Crystal record: SrFe2Ge2O8 (P-3)

The starting structure is that of BaAl2Si2O8 (P-3), with Al replaced by Fe, Si replaced by Ge, and Ba replaced by Sr.

Method
VASP relaxed the atoms and the lattice in PBE+U, with PBE PAW potentials (O, Fe_pv, Ge_d, Sr_sv), a 520 eV cutoff, Gaussian smearing of 0.05 eV, U = 5.3 eV on Fe d and 5×5×3 k-points along the computed cell's own vectors. r2SCAN was run once at that geometry, with no U, from the same starting spins. The spins are collinear and spin–orbit coupling is left out, so no moment has an orbital part. An atom's moment is the part within a sphere round it, so the atoms' moments needn't add up to the cell's. In a test, such moments on V to Ni lay typically 0.2 to 0.4 μB from measured ordered moments. In a test, a search of spin orders like the one below ended with antiparallel spins for three in four known antiferromagnets, and with parallel ones for seven in eight ferromagnets.

Computing times, on virtual CPUs of a shared server
Method | k-points | Work | Runs | Total CPU time
PBE+U (VASP) | 5×5×3 | 1 cell of 13 atoms, relaxed | 7 | 1.9 h
r2SCAN (VASP) | 5×5×3 | 1 cell of 13 atoms, fixed geometry | 1 | 16 min
A total includes any relaxation, mostly from another method's geometry, and further runs for band edges, spin states, other properties or references, whose cells and meshes can differ.

The PBE+U formation energy is against the pure elements, each relaxed by the same method but with no U on Fe. It includes the fitted corrections of Wang et al. (2021) that the Materials Project uses: −0.687 eV for each O and −2.256 eV for each Fe. In a test on known compounds, such values lay typically 0.05 eV per atom from measured enthalpies, and over 0.18 in one case of ten. It doesn't show whether the crystal is stable against other compounds.

Results
Net spin moment of the 13-atom cell: PBE+U gives 0.00 μB, r2SCAN gives 0.00 μB
Formation energy: PBE+U gives −2.179 eV/atom
Volume: PBE+U gives 16.14 Å³ per atom

In PBE+U the state given has antiparallel spins that cancel, and a gap at the computed k-points. Its spins started with sizes of 5 μB on Fe. The crystal was first relaxed from a start with parallel spins, and two other patterns of signs were then tried at that geometry. The lower lay 3 meV per atom of Fe below the first state, so it was relaxed in its turn and is the one given. The first had parallel spins, with a net moment of 10.00 μB for this cell. So small a difference leaves the true order open. The relaxation kept the symmetry of the atoms and their starting spins. Any distortions of under 0.02 Å were then averaged out.

Structure
The crystal is trigonal (P-3). Its 13-atom cell in JSON:
{"lattice_angstrom": [[5.5055, 0.0, 0.0], [-2.7527, 4.7679, 0.0], [0.0, 0.0, 7.9937]], "species": ["O", "O", "O", "O", "O", "O", "O", "O", "Fe", "Fe", "Ge", "Ge", "Sr"], "fractional": [[0.6667, 0.3333, 0.4886], [0.3333, 0.6667, 0.5114], [0.6135, 0.988, 0.8083], [0.3745, 0.3865, 0.8083], [0.012, 0.6255, 0.8083], [0.3865, 0.012, 0.1917], [0.6255, 0.6135, 0.1917], [0.988, 0.3745, 0.1917], [0.6667, 0.3333, 0.7162], [0.3333, 0.6667, 0.2838], [0.6667, 0.3333, 0.2713], [0.3333, 0.6667, 0.7287], [0.0, 0.0, 0.0]]}

Spin moments in μB, in the same order of atoms:
PBE+U: 0.16 −0.16 0.11 0.11 0.11 −0.11 −0.11 −0.11 4.24 −4.24 0.00 0.00 0.00
r2SCAN: 0.20 −0.20 0.14 0.14 0.14 −0.14 −0.14 −0.14 4.05 −4.05 0.00 0.00 0.00